Relaxed structures: Pb3Zn2S5

In Pb3Zn2S5, every Zn atom was replaced by Be, Mg, Cd or Hg. Each began in the structure of Pb3Zn2S5, and the atoms and the lattice relaxed within its symmetry.

Pb3Zn2S5 (R3m), relaxed in rev-vdW-DF2 (VASP):
{"group": "R3m", "cell": {"a": 4.004, "c": 52.935}, "sites": [["Pb", "3a", 0, 0, 0], ["Pb", "3a", 0, 0, 0.7381], ["Pb", "3a", 0, 0, 0.8691], ["S", "3a", 0, 0, 0.0998], ["S", "3a", 0, 0, 0.2309], ["S", "3a", 0, 0, 0.3628], ["S", "3a", 0, 0, 0.4917], ["S", "3a", 0, 0, 0.6227], ["Zn", "3a", 0, 0, 0.1439], ["Zn", "3a", 0, 0, 0.2749]]}

Pb3Be2S5 (R3m), relaxed in rev-vdW-DF2 (VASP):
{"group": "R3m", "cell": {"a": 3.811, "c": 52.716}, "sites": [["Be", "3a", 0, 0, 0.5292], ["Be", "3a", 0, 0, 0.6583], ["Pb", "3a", 0, 0, 0.0617], ["Pb", "3a", 0, 0, 0.8037], ["Pb", "3a", 0, 0, 0.9326], ["S", "3a", 0, 0, 0.1843], ["S", "3a", 0, 0, 0.3133], ["S", "3a", 0, 0, 0.4392], ["S", "3a", 0, 0, 0.5689], ["S", "3a", 0, 0, 0.6979]]}

Pb3Mg2S5 (R3m), relaxed in rev-vdW-DF2 (VASP):
{"group": "R3m", "cell": {"a": 4.089, "c": 53.5}, "sites": [["Mg", "3a", 0, 0, 0.5269], ["Mg", "3a", 0, 0, 0.6591], ["Pb", "3a", 0, 0, 0.0653], ["Pb", "3a", 0, 0, 0.8011], ["Pb", "3a", 0, 0, 0.9331], ["S", "3a", 0, 0, 0.1776], ["S", "3a", 0, 0, 0.3098], ["S", "3a", 0, 0, 0.4393], ["S", "3a", 0, 0, 0.5724], ["S", "3a", 0, 0, 0.7046]]}

Pb3Cd2S5 (R3m), relaxed in rev-vdW-DF2 (VASP):
{"group": "R3m", "cell": {"a": 4.158, "c": 53.561}, "sites": [["Cd", "3a", 0, 0, 0.5266], ["Cd", "3a", 0, 0, 0.6596], ["Pb", "3a", 0, 0, 0.0666], ["Pb", "3a", 0, 0, 0.8008], ["Pb", "3a", 0, 0, 0.9336], ["S", "3a", 0, 0, 0.1746], ["S", "3a", 0, 0, 0.3076], ["S", "3a", 0, 0, 0.4395], ["S", "3a", 0, 0, 0.5736], ["S", "3a", 0, 0, 0.7066]]}

Pb3Hg2S5 (R3m), relaxed in rev-vdW-DF2 (VASP):
{"group": "R3m", "cell": {"a": 4.182, "c": 53.261}, "sites": [["Hg", "3a", 0, 0, 0.1423], ["Hg", "3a", 0, 0, 0.2756], ["Pb", "3a", 0, 0, 0.0012], ["Pb", "3a", 0, 0, 0.7351], ["Pb", "3a", 0, 0, 0.8683], ["S", "3a", 0, 0, 0.0951], ["S", "3a", 0, 0, 0.2283], ["S", "3a", 0, 0, 0.3628], ["S", "3a", 0, 0, 0.496], ["S", "3a", 0, 0, 0.6293]]}

Pb3Cd2S5 (R3m), held on the lattice of Pb3Zn2S5, relaxed in r2SCAN+rVV10 (VASP):
{"group": "R3m", "cell": {"a": 3.974, "c": 53.006}, "sites": [["Cd", "3a", 0, 0, 0.7248], ["Cd", "3a", 0, 0, 0.8578], ["Pb", "3a", 0, 0, 0.1319], ["Pb", "3a", 0, 0, 0.2649], ["Pb", "3a", 0, 0, 0.999], ["S", "3a", 0, 0, 0.3716], ["S", "3a", 0, 0, 0.5046], ["S", "3a", 0, 0, 0.6367], ["S", "3a", 0, 0, 0.7708], ["S", "3a", 0, 0, 0.9038]]}

Pb3Cd2S5 (R3m), held on the lattice of Pb3Zn2S5, relaxed in rev-vdW-DF2 (VASP):
{"group": "R3m", "cell": {"a": 4.004, "c": 52.935}, "sites": [["Cd", "3a", 0, 0, 0.3399], ["Cd", "3a", 0, 0, 0.473], ["Pb", "3a", 0, 0, 0.0657], ["Pb", "3a", 0, 0, 0.1986], ["Pb", "3a", 0, 0, 0.9325], ["S", "3a", 0, 0, 0.2936], ["S", "3a", 0, 0, 0.4268], ["S", "3a", 0, 0, 0.561], ["S", "3a", 0, 0, 0.6932], ["S", "3a", 0, 0, 0.8264]]}
